Relaxed structures: Hf2ZrNbO8

Biaxial strain was applied to Hf2ZrNbO8 in the (010) plane. Positive strain is tensile. Indices refer to the conventional cell of the ordered crystal (Pmm2). On the tetragonal axes of the simpler crystal in which Nb and Hf aren't told apart, (010) is of the type {100}. The atoms and the rest of the lattice relaxed, so that the only stress is the imposed one.

Hf2ZrNbO8 (Pmm2), relaxed in LDA (GPAW):
{"group": "Pmm2", "cell": {"a": 3.526, "b": 3.527, "c": 10.075}, "sites": [["Hf", "1a", 0, 0, 0.0001], ["Hf", "1d", 0.5, 0.5, 0.2527], ["Nb", "1a", 0, 0, 0.5], ["O", "1b", 0, 0.5, 0.1044], ["O", "1b", 0, 0.5, 0.357], ["O", "1b", 0, 0.5, 0.5982], ["O", "1b", 0, 0.5, 0.8517], ["O", "1c", 0.5, 0, 0.1486], ["O", "1c", 0.5, 0, 0.4012], ["O", "1c", 0.5, 0, 0.6426], ["O", "1c", 0.5, 0, 0.8962], ["Zr", "1d", 0.5, 0.5, 0.7472]]}

Hf2ZrNbO8 (Pmm2), -2.4% biaxial strain in the (010) plane, relaxed in LDA (GPAW) (doubtful):
{"group": "Pmm2", "cell": {"a": 3.442, "b": 3.594, "c": 9.834}, "sites": [["Hf", "1a", 0, 0, 0.0007], ["Hf", "1d", 0.5, 0.5, 0.2516], ["Nb", "1a", 0, 0, 0.5008], ["O", "1b", 0, 0.5, 0.1073], ["O", "1b", 0, 0.5, 0.3634], ["O", "1b", 0, 0.5, 0.6019], ["O", "1b", 0, 0.5, 0.8583], ["O", "1c", 0.5, 0, 0.1458], ["O", "1c", 0.5, 0, 0.3952], ["O", "1c", 0.5, 0, 0.6392], ["O", "1c", 0.5, 0, 0.8895], ["Zr", "1d", 0.5, 0.5, 0.7462]]}

Hf2ZrNbO8 (Pmm2), -1.2% biaxial strain in the (010) plane, relaxed in LDA (GPAW):
{"group": "Pmm2", "cell": {"a": 3.484, "b": 3.56, "c": 9.955}, "sites": [["Hf", "1a", 0, 0, 0.0005], ["Hf", "1d", 0.5, 0.5, 0.252], ["Nb", "1a", 0, 0, 0.5005], ["O", "1b", 0, 0.5, 0.1057], ["O", "1b", 0, 0.5, 0.36], ["O", "1b", 0, 0.5, 0.5999], ["O", "1b", 0, 0.5, 0.8547], ["O", "1c", 0.5, 0, 0.1473], ["O", "1c", 0.5, 0, 0.3985], ["O", "1c", 0.5, 0, 0.641], ["O", "1c", 0.5, 0, 0.8932], ["Zr", "1d", 0.5, 0.5, 0.7466]]}

Hf2ZrNbO8 (Pmm2), +1.2% biaxial strain in the (010) plane, relaxed in LDA (GPAW):
{"group": "Pmm2", "cell": {"a": 3.495, "b": 3.569, "c": 10.197}, "sites": [["Hf", "1a", 0, 0, 0.0004], ["Hf", "1d", 0.5, 0.5, 0.7465], ["Nb", "1a", 0, 0, 0.5007], ["O", "1b", 0, 0.5, 0.101], ["O", "1b", 0, 0.5, 0.3557], ["O", "1b", 0, 0.5, 0.5964], ["O", "1b", 0, 0.5, 0.8499], ["O", "1c", 0.5, 0, 0.151], ["O", "1c", 0.5, 0, 0.4037], ["O", "1c", 0.5, 0, 0.6457], ["O", "1c", 0.5, 0, 0.8971], ["Zr", "1d", 0.5, 0.5, 0.2519]]}

Hf2ZrNbO8 (Pmm2), +2.4% biaxial strain in the (010) plane, relaxed in LDA (GPAW):
{"group": "Pmm2", "cell": {"a": 3.464, "b": 3.611, "c": 10.318}, "sites": [["Hf", "1a", 0, 0, 0.0012], ["Hf", "1d", 0.5, 0.5, 0.7456], ["Nb", "1a", 0, 0, 0.5017], ["O", "1b", 0, 0.5, 0.0984], ["O", "1b", 0, 0.5, 0.3537], ["O", "1b", 0, 0.5, 0.5943], ["O", "1b", 0, 0.5, 0.8483], ["O", "1c", 0.5, 0, 0.1534], ["O", "1c", 0.5, 0, 0.4057], ["O", "1c", 0.5, 0, 0.6482], ["O", "1c", 0.5, 0, 0.8987], ["Zr", "1d", 0.5, 0.5, 0.2507]]}

Hf2ZrNbO8 (Pmm2), +2.4% biaxial strain in the (010) plane, other dimensions held, relaxed in LDA (GPAW):
{"group": "Pmm2", "cell": {"a": 3.526, "b": 3.611, "c": 10.318}, "sites": [["Hf", "1a", 0, 0, 0.0006], ["Hf", "1d", 0.5, 0.5, 0.7462], ["Nb", "1a", 0, 0, 0.5011], ["O", "1b", 0, 0.5, 0.0977], ["O", "1b", 0, 0.5, 0.3522], ["O", "1b", 0, 0.5, 0.5934], ["O", "1b", 0, 0.5, 0.8465], ["O", "1c", 0.5, 0, 0.1541], ["O", "1c", 0.5, 0, 0.4072], ["O", "1c", 0.5, 0, 0.6489], ["O", "1c", 0.5, 0, 0.9005], ["Zr", "1d", 0.5, 0.5, 0.2515]]}
